Relaxed structures: LaScPd6

One point defect at a time was put into LaScPd6: Pd vacancy (next to 8 Pd and 4 Sc); Sc-on-Pd antisite (next to 8 Pd and 4 Sc); Sc-on-La antisite. The perfect cell has 32 atoms. Its lattice was held, and the atoms relaxed.

LaScPd6 (P4/mmm), relaxed in r2SCAN+SOC:
{"group": "P4/mmm", "cell": {"a": 4.103, "c": 8.13}, "sites": [["La", "1a", 0, 0, 0], ["Pd", "1c", 0.5, 0.5, 0], ["Pd", "1d", 0.5, 0.5, 0.5], ["Pd", "4i", 0, 0.5, 0.2665], ["Sc", "1b", 0, 0, 0.5]]}

A neutral Pd vacancy (next to 8 Pd and 4 Sc) in LaScPd6 (P4/mmm), 32-atom cell, relaxed in r2SCAN:
{"group": "I4/mmm", "cell": {"a": 8.206, "c": 16.257}, "sites": [["La", "8f", 0.25, 0.25, 0.25], ["Pd", "2a", 0, 0, 0], ["Pd", "4c", 0, 0.5, 0], ["Pd", "4d", 0, 0.5, 0.25], ["Pd", "4e", 0, 0, 0.2517], ["Pd", "16n", 0, 0.2447, 0.386], ["Pd", "16n", 0, 0.2508, 0.117], ["Sc", "8h", 0.249, 0.249, 0]]}

A neutral Pd vacancy (next to 8 Pd and 4 Sc) in LaScPd6 (P4/mmm), 32-atom cell, relaxed in PBEsol:
{"group": "I4/mmm", "cell": {"a": 8.126, "c": 16.092}, "sites": [["La", "8f", 0.25, 0.25, 0.25], ["Pd", "2a", 0, 0, 0], ["Pd", "4c", 0, 0.5, 0], ["Pd", "4d", 0, 0.5, 0.25], ["Pd", "4e", 0, 0, 0.2514], ["Pd", "16n", 0, 0.2454, 0.3848], ["Pd", "16n", 0, 0.2508, 0.1177], ["Sc", "8h", 0.2496, 0.2496, 0]]}

A neutral Pd vacancy (next to 8 Pd and 4 Sc) in LaScPd6 (P4/mmm), 32-atom cell, relaxed in r2SCAN+SOC:
{"group": "I4/mmm", "cell": {"a": 8.205, "c": 16.261}, "sites": [["La", "8f", 0.25, 0.25, 0.25], ["Pd", "2a", 0, 0, 0], ["Pd", "4c", 0, 0.5, 0], ["Pd", "4d", 0, 0.5, 0.25], ["Pd", "4e", 0, 0, 0.2518], ["Pd", "16n", 0, 0.2448, 0.3861], ["Pd", "16n", 0, 0.2508, 0.117], ["Sc", "8h", 0.2489, 0.2489, 0]]}

A neutral Sc-on-Pd antisite (next to 8 Pd and 4 Sc) in LaScPd6 (P4/mmm), 32-atom cell, relaxed in r2SCAN:
{"group": "I4/mmm", "cell": {"a": 8.206, "c": 16.257}, "sites": [["La", "8f", 0.25, 0.25, 0.25], ["Pd", "2a", 0, 0, 0], ["Pd", "4c", 0, 0.5, 0], ["Pd", "4d", 0, 0.5, 0.25], ["Pd", "4e", 0, 0, 0.2563], ["Pd", "16n", 0, 0.2502, 0.1198], ["Pd", "16n", 0, 0.2507, 0.3885], ["Sc", "2b", 0, 0, 0.5], ["Sc", "8h", 0.2324, 0.2324, 0]]}

A neutral Sc-on-Pd antisite (next to 8 Pd and 4 Sc) in LaScPd6 (P4/mmm), 32-atom cell, relaxed in PBEsol:
{"group": "I4/mmm", "cell": {"a": 8.126, "c": 16.092}, "sites": [["La", "8f", 0.25, 0.25, 0.25], ["Pd", "2a", 0, 0, 0], ["Pd", "4c", 0, 0.5, 0], ["Pd", "4d", 0, 0.5, 0.25], ["Pd", "4e", 0, 0, 0.2557], ["Pd", "16n", 0, 0.2501, 0.1203], ["Pd", "16n", 0, 0.2509, 0.3872], ["Sc", "2b", 0, 0, 0.5], ["Sc", "8h", 0.2332, 0.2332, 0]]}

A neutral Sc-on-Pd antisite (next to 8 Pd and 4 Sc) in LaScPd6 (P4/mmm), 32-atom cell, relaxed in r2SCAN+SOC:
{"group": "I4/mmm", "cell": {"a": 8.205, "c": 16.261}, "sites": [["La", "8f", 0.25, 0.25, 0.25], ["Pd", "2a", 0, 0, 0], ["Pd", "4c", 0, 0.5, 0], ["Pd", "4d", 0, 0.5, 0.25], ["Pd", "4e", 0, 0, 0.2563], ["Pd", "16n", 0, 0.2502, 0.1197], ["Pd", "16n", 0, 0.2507, 0.3884], ["Sc", "2b", 0, 0, 0.5], ["Sc", "8h", 0.2324, 0.2324, 0]]}

A neutral Sc-on-La antisite in LaScPd6 (P4/mmm), 32-atom cell, relaxed in r2SCAN:
{"group": "I4/mmm", "cell": {"a": 8.206, "c": 16.257}, "sites": [["La", "2b", 0, 0, 0.5], ["La", "4c", 0, 0.5, 0], ["Pd", "8f", 0.25, 0.25, 0.25], ["Pd", "8h", 0.2412, 0.2412, 0], ["Pd", "16n", 0, 0.2434, 0.13], ["Pd", "16n", 0, 0.2504, 0.367], ["Sc", "2a", 0, 0, 0], ["Sc", "4d", 0, 0.5, 0.25], ["Sc", "4e", 0, 0, 0.2484]]}

A neutral Sc-on-La antisite in LaScPd6 (P4/mmm), 32-atom cell, relaxed in PBEsol:
{"group": "I4/mmm", "cell": {"a": 8.126, "c": 16.092}, "sites": [["La", "2b", 0, 0, 0.5], ["La", "4c", 0, 0.5, 0], ["Pd", "8f", 0.25, 0.25, 0.25], ["Pd", "8h", 0.2423, 0.2423, 0], ["Pd", "16n", 0, 0.244, 0.1296], ["Pd", "16n", 0, 0.2506, 0.3679], ["Sc", "2a", 0, 0, 0], ["Sc", "4d", 0, 0.5, 0.25], ["Sc", "4e", 0, 0, 0.2489]]}

A neutral Sc-on-La antisite in LaScPd6 (P4/mmm), 32-atom cell, relaxed in r2SCAN+SOC:
{"group": "I4/mmm", "cell": {"a": 8.205, "c": 16.261}, "sites": [["La", "2b", 0, 0, 0.5], ["La", "4c", 0, 0.5, 0], ["Pd", "8f", 0.25, 0.25, 0.25], ["Pd", "8h", 0.2411, 0.2411, 0], ["Pd", "16n", 0, 0.2435, 0.13], ["Pd", "16n", 0, 0.2504, 0.367], ["Sc", "2a", 0, 0, 0], ["Sc", "4d", 0, 0.5, 0.25], ["Sc", "4e", 0, 0, 0.2484]]}
